Relaxed structures: PbSiC2

In PbSiC2, every Si atom was replaced by Ge or Sn. Each began in the structure of PbSiC2, and the atoms and the lattice relaxed within its symmetry.

PbGeC2 (P3m1), relaxed in PBEsol:
{"group": "P3m1", "cell": {"a": 3.467, "c": 11.467}, "sites": [["C", "1a", 0, 0, 0.2498], ["C", "1b", "1/3", "2/3", 0.7539], ["C", "1c", "2/3", "1/3", 0.0269], ["C", "1c", "2/3", "1/3", 0.4761], ["Ge", "1a", 0, 0, 0.4238], ["Ge", "1c", "2/3", "1/3", 0.1961], ["Pb", "1b", "1/3", "2/3", 0.9493], ["Pb", "1c", "2/3", "1/3", 0.6762]]}

PbGeC2 (P3m1), held on the lattice of PbSiC2, relaxed in PBEsol:
{"group": "P3m1", "cell": {"a": 3.388, "c": 11.266}, "sites": [["C", "1a", 0, 0, 0.25], ["C", "1b", "1/3", "2/3", 0.7544], ["C", "1c", "2/3", "1/3", 0.0276], ["C", "1c", "2/3", "1/3", 0.4759], ["Ge", "1a", 0, 0, 0.424], ["Ge", "1c", "2/3", "1/3", 0.1968], ["Pb", "1b", "1/3", "2/3", 0.9484], ["Pb", "1c", "2/3", "1/3", 0.6749]]}
